Relaxed structures: Cd3Hg2Se4Te

In Cd3Hg2Se4Te, one Hg atom in 6 (next to 2 Se and 2 Te) was replaced by Zn or Ag. All runs used one cell of 30 atoms, in which the atoms and the lattice relaxed.

Cd3Hg2Se4Te (P1), relaxed in BEEF-vdW (VASP):
30
Lattice="-1.734 -4.4985 6.1352 -1.7335 8.9947 6.1337 -9.9923 2.2492 -6.1414" pbc="T T T"
Se -8.218 2.248 -3.968
Cd -8.698 4.496 -2.515
Se -11.215 0 -1.487
Se -11.215 4.497 -1.488
Se -7.012 0.002 -0.366
Se -7.012 4.5 -0.366
Cd -11.573 2.248 0.004
Cd -11.573 6.746 0.004
Te -2.599 -0.001 0.884
Hg -7.351 2.251 1.183
Hg -7.35 6.748 1.183
Se -9.952 2.248 2.167
Se -9.951 6.745 2.166
Hg -3.066 -2.251 2.611
Hg -3.066 2.247 2.61
Se -5.712 -2.249 3.385
Se -5.712 2.249 3.385
Se -5.711 6.747 3.384
Cd -10.432 4.495 3.62
Cd -10.432 8.993 3.619
Se -12.949 4.497 4.647
Cd -6.214 -0.001 4.83
Cd -6.214 4.497 4.83
Cd -6.214 8.995 4.829
Se -8.746 4.499 5.768
Cd -13.307 6.745 6.139
Te -4.332 -0.001 7.018
Te -4.332 4.496 7.018
Hg -9.084 6.748 7.318
Hg -4.799 2.246 8.745

Cd3Hg2Se4Te (P1), relaxed in r2SCAN+D3(BJ) (our DFT code):
30
Lattice="-1.6795 -4.3951 5.9434 -1.6785 8.7873 5.9415 -9.7148 2.1972 -5.96" pbc="T T T"
Se -7.973 2.198 -3.853
Cd -8.454 4.395 -2.454
Se -10.904 0.001 -1.454
Se -10.903 4.395 -1.454
Se -6.825 -0.001 -0.349
Se -6.824 4.393 -0.35
Cd -11.246 2.198 -0.011
Cd -11.246 6.592 -0.012
Te -2.529 -0.004 0.866
Hg -7.128 2.194 1.135
Hg -7.127 6.589 1.134
Se -9.652 2.197 2.09
Se -9.652 6.591 2.09
Hg -2.981 -2.202 2.526
Hg -2.981 2.192 2.525
Se -5.551 -2.195 3.274
Se -5.551 2.199 3.274
Se -5.55 6.593 3.273
Cd -10.134 4.394 3.488
Cd -10.133 8.788 3.488
Se -12.582 4.394 4.488
Cd -6.034 0.002 4.675
Cd -6.033 4.396 4.674
Cd -6.033 8.79 4.673
Se -8.503 4.392 5.593
Cd -12.925 6.591 5.931
Te -4.208 -0.004 6.809
Te -4.208 4.39 6.808
Hg -8.807 6.588 7.077
Hg -4.66 2.191 8.468

Zn substituting for Hg (next to 2 Se and 2 Te) in Cd3Hg2Se4Te (P1), 1 in 6, relaxed in r2SCAN (our DFT code):
30
Lattice="-1.6834 -4.3965 5.9561 -1.6831 8.7931 5.9563 -9.6912 2.1979 -5.9595" pbc="T T T"
Se -7.94 2.212 -3.874
Cd -8.445 4.399 -2.444
Se -10.896 4.413 -1.431
Se -10.887 8.794 -1.437
Se -6.815 0.018 -0.366
Se -6.78 4.381 -0.36
Cd -11.248 2.172 -0.048
Cd -11.266 6.607 0.027
Te -2.555 -0.138 0.972
Hg -7.107 6.574 1.139
Hg -7.114 2.202 1.167
Se -9.659 2.187 2.073
Se -9.638 6.594 2.11
Hg -2.965 2.16 2.5
Zn -2.996 -2.203 2.564
Se -5.378 -2.214 3.255
Se -5.535 2.215 3.308
Se -5.545 6.597 3.295
Cd -10.123 4.385 3.501
Cd -10.172 8.804 3.49
Se -1.324 -2.215 4.394
Cd -5.987 -0.026 4.661
Cd -6.004 4.41 4.735
Cd -5.993 8.807 4.705
Se -8.494 4.391 5.619
Cd -12.951 6.607 5.949
Te -4.214 0.006 6.846
Te -4.236 4.533 6.933
Hg -8.746 6.605 7.106
Hg -4.658 2.241 8.473

Zn substituting for Hg (next to 2 Se and 2 Te) in Cd3Hg2Se4Te (P1), 1 in 6, relaxed in PBEsol (our DFT code):
30
Lattice="-1.6757 -4.3456 5.9254 -1.6751 8.6909 5.9253 -9.6148 2.1724 -5.92" pbc="T T T"
Se -7.876 2.185 -3.849
Cd -8.379 4.348 -2.422
Se -10.817 4.363 -1.419
Se -6.758 0.015 -0.361
Se -6.727 4.332 -0.356
Cd -11.163 2.147 -0.033
Cd -11.184 6.532 0.04
Te -2.534 -0.138 0.967
Hg -7.063 6.501 1.135
Hg -7.068 2.175 1.157
Se -9.584 2.162 2.067
Se -9.564 6.518 2.102
Hg -2.955 2.137 2.505
Zn -2.98 -2.177 2.569
Se -5.348 -2.19 3.237
Se -5.496 2.191 3.286
Se -5.502 6.52 3.273
Cd -10.049 4.334 3.491
Cd -10.096 8.701 3.484
Se -1.312 -2.191 4.376
Se -12.482 4.346 4.497
Cd -5.946 -0.025 4.641
Cd -5.961 4.36 4.716
Cd -5.948 8.703 4.688
Se -8.431 4.341 5.589
Cd -12.86 6.528 5.934
Te -4.185 0.002 6.806
Te -4.208 4.481 6.895
Hg -8.697 6.527 7.073
Hg -4.635 2.207 8.44

Zn substituting for Hg (next to 2 Se and 2 Te) in Cd3Hg2Se4Te (P1), 1 in 6, relaxed in BEEF-vdW (VASP):
30
Lattice="-1.7258 -4.4759 6.106 -1.7254 8.9526 6.1067 -9.9102 2.2375 -6.1027" pbc="T T T"
Se -8.131 2.251 -3.97
Cd -8.641 4.473 -2.498
Se -11.143 4.496 -1.454
Se -11.132 8.951 -1.463
Se -6.962 0.023 -0.386
Se -6.929 4.457 -0.382
Cd -11.51 2.212 -0.038
Cd -11.53 6.73 0.048
Te -2.612 -0.147 0.991
Hg -7.288 2.242 1.206
Hg -7.277 6.691 1.169
Se -9.895 2.224 2.13
Se -9.87 6.71 2.168
Zn -3.063 -2.241 2.642
Hg -3.032 2.199 2.573
Se -5.493 -2.253 3.342
Se -5.66 2.26 3.399
Se -5.671 6.717 3.381
Cd -10.361 4.461 3.598
Cd -10.405 8.961 3.583
Se -1.354 -2.255 4.505
Cd -6.127 -0.024 4.783
Cd -6.13 8.965 4.83
Cd -6.145 4.496 4.864
Se -8.686 4.471 5.75
Cd -13.256 6.725 6.112
Te -4.312 0.005 7.006
Te -4.337 4.623 7.103
Hg -8.955 6.728 7.287
Hg -4.766 2.278 8.693

Zn substituting for Hg (next to 2 Se and 2 Te) in Cd3Hg2Se4Te (P1), 1 in 6, relaxed in r2SCAN+D3(BJ) (our DFT code):
30
Lattice="-1.6731 -4.3733 5.9215 -1.6728 8.7472 5.9221 -9.6353 2.1863 -5.926" pbc="T T T"
Se -7.889 2.201 -3.853
Cd -8.4 4.375 -2.435
Se -10.834 4.39 -1.42
Se -10.822 8.747 -1.426
Se -6.781 0.019 -0.366
Se -6.744 4.356 -0.361
Cd -11.181 2.158 -0.049
Cd -11.201 6.572 0.03
Te -2.54 -0.138 0.965
Hg -7.059 6.538 1.126
Hg -7.065 2.19 1.161
Se -9.599 2.175 2.059
Se -9.576 6.56 2.098
Zn -2.978 -2.191 2.548
Hg -2.946 2.15 2.486
Se -5.346 -2.203 3.236
Se -5.5 2.204 3.293
Se -5.515 6.562 3.279
Cd -10.066 4.361 3.473
Cd -10.116 8.758 3.464
Se -1.317 -2.204 4.368
Cd -5.953 -0.028 4.633
Cd -5.971 4.387 4.71
Cd -5.962 8.763 4.679
Se -8.45 4.369 5.584
Cd -12.874 6.575 5.916
Te -4.189 0.009 6.806
Te -4.212 4.508 6.894
Hg -8.688 6.572 7.063
Hg -4.632 2.229 8.432

Ag substituting for Hg (next to 2 Se and 2 Te) in Cd3Hg2Se4Te (P1), 1 in 6, relaxed in r2SCAN (our DFT code):
30
Lattice="-1.6926 -4.3747 5.9996 -1.7074 8.7318 5.9826 -9.7581 2.2032 -5.9954" pbc="T T T"
Se -8.036 2.184 -3.874
Cd -8.506 4.376 -2.449
Se -10.967 0 -1.473
Se -10.982 4.37 -1.474
Cd -4.354 0.032 -1.264
Se -6.836 -0.015 -0.329
Se -6.864 4.376 -0.339
Cd -11.299 2.164 -0.008
Cd -11.345 6.566 -0.018
Te -2.546 -0.116 0.89
Hg -7.187 6.588 1.141
Hg -7.18 -2.178 1.238
Hg -7.177 2.172 1.162
Se -9.711 2.191 2.118
Se -9.721 6.572 2.087
Hg -2.995 2.114 2.491
Ag -3.02 -2.18 2.644
Se -5.549 -2.181 3.309
Se -5.568 2.185 3.301
Se -5.576 6.571 3.273
Cd -10.185 4.392 3.533
Cd -10.214 8.735 3.567
Se -12.657 4.381 4.511
Cd -6.084 -0.014 4.714
Cd -6.047 4.385 4.72
Se -8.539 4.397 5.637
Cd -13.03 6.578 5.985
Te -4.24 -0.005 6.868
Te -4.249 4.475 6.883
Hg -4.686 2.246 8.501

Ag substituting for Hg (next to 2 Se and 2 Te) in Cd3Hg2Se4Te (P1), 1 in 6, relaxed in PBEsol (our DFT code):
30
Lattice="-1.6746 -4.3435 5.9363 -1.6955 8.6653 5.9146 -9.6739 2.1936 -5.9331" pbc="T T T"
Se -7.965 2.172 -3.835
Cd -8.435 4.349 -2.424
Se -10.886 0.002 -1.473
Se -10.892 4.343 -1.462
Cd -4.306 0.038 -1.249
Se -6.771 -0.011 -0.324
Se -6.801 4.345 -0.338
Cd -11.206 2.152 -0.014
Cd -11.258 6.521 -0.018
Te -2.525 -0.121 0.889
Hg -7.118 2.161 1.15
Hg -7.129 6.537 1.127
Hg -7.118 -2.161 1.22
Se -9.626 2.178 2.091
Se -9.638 6.527 2.063
Hg -2.968 2.108 2.459
Ag -2.991 -2.161 2.61
Se -5.525 6.523 3.236
Se -5.477 -2.164 3.265
Se -5.513 2.171 3.264
Cd -10.1 4.362 3.495
Cd -10.129 8.674 3.528
Se -12.552 4.351 4.46
Cd -6.023 -0.014 4.658
Cd -5.988 4.354 4.672
Se -8.462 4.362 5.577
Cd -12.927 6.532 5.917
Te -4.2 -0.004 6.788
Te -4.214 4.45 6.818
Hg -4.645 2.226 8.404

Ag substituting for Hg (next to 2 Se and 2 Te) in Cd3Hg2Se4Te (P1), 1 in 6, relaxed in BEEF-vdW (VASP):
30
Lattice="-1.74 -4.4517 6.1475 -1.7543 8.8867 6.1311 -9.9892 2.2411 -6.1318" pbc="T T T"
Se -8.235 2.216 -3.953
Cd -8.718 4.445 -2.492
Se -11.238 -0.002 -1.495
Se -11.243 4.444 -1.489
Cd -4.471 0.037 -1.29
Se -7.024 4.453 -0.354
Se -7.003 -0.015 -0.34
Cd -11.57 2.198 0.014
Cd -11.618 6.683 -0.001
Te -2.605 -0.129 0.899
Hg -7.358 2.213 1.204
Hg -7.368 6.708 1.173
Hg -7.356 -2.218 1.282
Se -9.959 2.223 2.185
Se -9.969 6.687 2.15
Hg -3.064 2.146 2.558
Ag -3.087 -2.219 2.706
Se -5.674 -2.218 3.4
Se -5.703 2.226 3.394
Se -5.713 6.696 3.358
Cd -10.44 4.466 3.63
Cd -10.479 8.882 3.673
Se -12.961 4.46 4.639
Cd -6.24 -0.015 4.835
Cd -6.202 4.472 4.835
Se -8.745 4.479 5.768
Cd -13.346 6.693 6.155
Te -4.346 -0.005 7.027
Te -4.354 4.567 7.039
Hg -4.802 2.29 8.715

Ag substituting for Hg (next to 2 Se and 2 Te) in Cd3Hg2Se4Te (P1), 1 in 6, relaxed in r2SCAN+D3(BJ) (our DFT code):
30
Lattice="-1.6813 -4.3532 5.9643 -1.6988 8.6859 5.9444 -9.7048 2.1954 -5.9614" pbc="T T T"
Se -7.992 2.174 -3.851
Cd -8.463 4.357 -2.439
Se -10.904 0 -1.463
Se -10.924 4.349 -1.467
Cd -4.33 0.032 -1.256
Se -6.799 -0.016 -0.328
Se -6.832 4.354 -0.34
Cd -11.237 2.156 -0.008
Cd -11.286 6.534 -0.021
Te -2.532 -0.122 0.885
Hg -7.142 6.558 1.128
Hg -7.139 -2.167 1.23
Hg -7.132 2.161 1.154
Se -9.653 2.181 2.104
Se -9.665 6.541 2.068
Hg -2.976 2.102 2.472
Ag -3.004 -2.168 2.64
Se -5.545 6.538 3.249
Se -5.517 -2.169 3.291
Se -5.534 2.175 3.282
Cd -10.13 4.373 3.503
Cd -10.157 8.69 3.54
Se -12.586 4.359 4.48
Cd -6.052 -0.012 4.688
Cd -6.014 4.364 4.689
Se -8.493 4.377 5.597
Cd -12.96 6.542 5.948
Te -4.215 -0.004 6.826
Te -4.227 4.458 6.841
Hg -4.658 2.238 8.447
